Crystal record: W3NbS6Te2 (Imm2)

W3NbS6Te2 was built from W3VS6Te2 (Imm2; itself made from WS2 by substitution) by replacing V by Nb.

Our DFT code relaxed the cell in r2SCAN+D3(BJ), with our DFT code's soft PAW datasets, plane waves to 500 eV, Gaussian smearing of 0.1 eV. A copy was also relaxed with the hybrid HSE06+D3(BJ) (our DFT code) and rVV10 (our DFT code).

Computing times, on virtual CPUs of a shared AMD EPYC server
Method | k-points | One run
r2SCAN+D3(BJ) (our DFT code) | 10×10×10 | 2.3 min on 4 CPUs
r2SCAN+D3(BJ) (VASP) | 10×10×10 | not given
rVV10 (our DFT code) | 10×10×10 | 2.6 min on 2 CPUs
r2SCAN (our DFT code) | 10×10×10 | 4.2 min on 6 CPUs
HSE06+D3(BJ) (our DFT code) | 10×10×10 | 2.5 min on 16 CPUs
One run is the wall time to compute the 12-atom cell from scratch, at fixed geometry with those k-points, plus any analysis of its bands, orbitals and charges, which differs between methods.

The formation energy's elemental references include the S8 molecule. HSE06+D3(BJ) (our DFT code): In tests on layered crystals, this functional made a layer's own lattice about 1% too small, and put the layers about 3% too close. HSE06+D3(BJ) tends to make a metal's bands too wide and its moments too large, so a GGA is often nearer to measurement. The density of states is a broadened average over interpolated bands, and can be 20% or more from the value at the Fermi level itself.

The crystal is orthorhombic (Imm2). Its primitive cell in POSCAR format:
W3NbS6Te2
1.0
-3.2788 0 0
0 0 -5.6828
1.6394 -13.0155 -2.8414
S Nb Te W
6 1 2 3
Direct
0.9418 0.7328 0.8836
0.8065 0.5238 0.6131
0.0582 0.6163 0.1164
0.1935 0.1369 0.3869
0.4401 0.2247 0.8802
0.5599 0.1049 0.1198
0 0.3316 0
0.6746 0.657 0.3493
0.3254 0.0062 0.6507
0.5 0.8407 0
0.2503 0.4123 0.5006
0.7497 0.9129 0.4994

Formation energy (eV/atom): r2SCAN+D3(BJ) gives −0.833, HSE06+D3(BJ) gives −0.851, rVV10 gives −0.729
Volume per atom (Å³): r2SCAN+D3(BJ) gives 20.21, HSE06+D3(BJ) gives 18.64, rVV10 gives 20.99
Density of states within 0.4 eV of E_F (states/eV per atom): r2SCAN+D3(BJ) gives 0.31, HSE06+D3(BJ) gives 0.22, rVV10 gives 0.36

It has no band gap in r2SCAN+D3(BJ), and the states at the Fermi level are mainly W d and Nb d. It has none in HSE06+D3(BJ) either.